Relaxed structures: WPBr

In WPBr, every Br atom was replaced by Cl or I. Each began in the structure of WPBr, and the atoms and the lattice relaxed within its symmetry.

WPI (P-6m2), held on the lattice of WPBr, relaxed in PBE+D3(BJ) (GPAW):
{"group": "P-6m2", "cell": {"a": 3.167, "c": 12.274}, "sites": [["I", "2i", "2/3", "1/3", 0.3309], ["P", "2g", 0, 0, 0.1291], ["W", "1b", 0, 0, 0.5], ["W", "1e", "2/3", "1/3", 0]]}
